Relaxed structures: Cr2Mn

The outermost plane of Cr on both faces of a (0001) film of Cr2Mn was replaced by V, Mo or W. The film has 15 atoms in its cell. They relaxed, at the in-plane lattice that an earlier step gave it.

A (0001) film of Cr2Mn, about 12 Å thick ({111} on the underlying cubic axes), relaxed in PBEsol:
15
Lattice="3.9346 0 0 -1.9673 3.4074 0 0 0 24.4056" pbc="T T F"
Cr 0 2.272 6.759
Mn 0 0 7.438
Cr 1.967 1.136 8.006
Cr 0 2.272 8.965
Mn 0 0 9.727
Cr 1.967 1.136 10.615
Cr 0 2.272 11.375
Mn 0 0 12.203
Cr 1.967 1.136 13.03
Cr 0 2.272 13.79
Mn 0 0 14.679
Cr 1.967 1.136 15.44
Cr 0 2.272 16.399
Mn 0 0 16.968
Cr 1.967 1.136 17.647

A (0001) film of Cr2Mn, about 12 Å thick ({111} on the underlying cubic axes), relaxed in r2SCAN:
15
Lattice="3.9346 0 0 -1.9673 3.4074 0 0 0 24.4056" pbc="T T F"
Cr 0 2.272 6.696
Mn 0 0 7.386
Cr 1.967 1.136 8.004
Cr 0 2.272 8.915
Mn 0 0 9.705
Cr 1.967 1.136 10.603
Cr 0 2.272 11.366
Mn 0 0 12.203
Cr 1.967 1.136 13.04
Cr 0 2.272 13.803
Mn 0 0 14.701
Cr 1.967 1.136 15.491
Cr 0 2.272 16.402
Mn 0 0 17.02
Cr 1.967 1.136 17.71

A (0001) film of Cr2Mn, about 12 Å thick ({111} on the underlying cubic axes), with V for the outermost Cr, relaxed in PBEsol:
15
Lattice="3.9346 0 0 -1.9673 3.4074 0 0 0 23.8865" pbc="T T F"
V 0 2.272 6.401
Mn 0 0 7.198
Cr 1.967 1.136 7.753
Cr 0 2.272 8.73
Mn 0 0 9.472
Cr 1.967 1.136 10.357
Cr 0 2.272 11.111
Mn 0 0 11.943
Cr 1.967 1.136 12.776
Cr 0 2.272 13.529
Mn 0 0 14.414
Cr 1.967 1.136 15.156
Cr 0 2.272 16.134
Mn 0 0 16.689
V 1.967 1.136 17.485

A (0001) film of Cr2Mn, about 12 Å thick ({111} on the underlying cubic axes), with V for the outermost Cr, relaxed in r2SCAN:
15
Lattice="3.9346 0 0 -1.9673 3.4074 0 0 0 23.8865" pbc="T T F"
V 0 2.272 6.345
Mn 0 0 7.153
Cr 1.967 1.136 7.727
Cr 0 2.272 8.694
Mn 0 0 9.452
Cr 1.967 1.136 10.347
Cr 0 2.272 11.102
Mn 0 0 11.943
Cr 1.967 1.136 12.785
Cr 0 2.272 13.54
Mn 0 0 14.434
Cr 1.967 1.136 15.192
Cr 0 2.272 16.159
Mn 0 0 16.734
V 1.967 1.136 17.542

A (0001) film of Cr2Mn, about 12 Å thick ({111} on the underlying cubic axes), with Mo for the outermost Cr, spin-polarized, relaxed in PBEsol:
15
Lattice="3.9346 0 0 -1.9673 3.4074 0 0 0 23.8865" pbc="T T F"
Mo 0 2.272 6.247
Mn 0 0 7.115
Cr 1.967 1.136 7.858
Cr 0 2.272 8.651
Mn 0 0 9.504
Cr 1.967 1.136 10.333
Cr 0 2.272 11.111
Mn 0 0 11.943
Cr 1.967 1.136 12.776
Cr 0 2.272 13.553
Mn 0 0 14.383
Cr 1.967 1.136 15.235
Cr 0 2.272 16.028
Mn 0 0 16.771
Mo 1.967 1.136 17.639

A (0001) film of Cr2Mn, about 12 Å thick ({111} on the underlying cubic axes), with W for the outermost Cr, spin-polarized, relaxed in PBEsol:
15
Lattice="3.9346 0 0 -1.9673 3.4074 0 0 0 23.8865" pbc="T T F"
W 0 2.272 6.25
Mn 0 0 7.108
Cr 1.967 1.136 7.844
Cr 0 2.272 8.654
Mn 0 0 9.503
Cr 1.967 1.136 10.336
Cr 0 2.272 11.11
Mn 0 0 11.943
Cr 1.967 1.136 12.777
Cr 0 2.272 13.55
Mn 0 0 14.384
Cr 1.967 1.136 15.232
Cr 0 2.272 16.042
Mn 0 0 16.778
W 1.967 1.136 17.636

A (0001) film of Cr2Mn, about 12 Å thick ({111} on the underlying cubic axes), with W for the outermost Cr, spin-polarized, relaxed in r2SCAN (doubtful):
15
Lattice="3.9346 0 0 -1.9673 3.4074 0 0 0 23.8865" pbc="T T F"
W 0 2.272 5.885
Mn 0 0 6.775
Cr 1.967 1.136 7.58
Cr 0 2.272 8.419
Mn 0 0 9.344
Cr 1.967 1.136 10.255
Cr 0 2.272 11.067
Mn 0 0 11.943
Cr 1.967 1.136 12.819
Cr 0 2.272 13.631
Mn 0 0 14.543
Cr 1.967 1.136 15.468
Cr 0 2.272 16.306
Mn 0 0 17.111
W 1.967 1.136 18.001
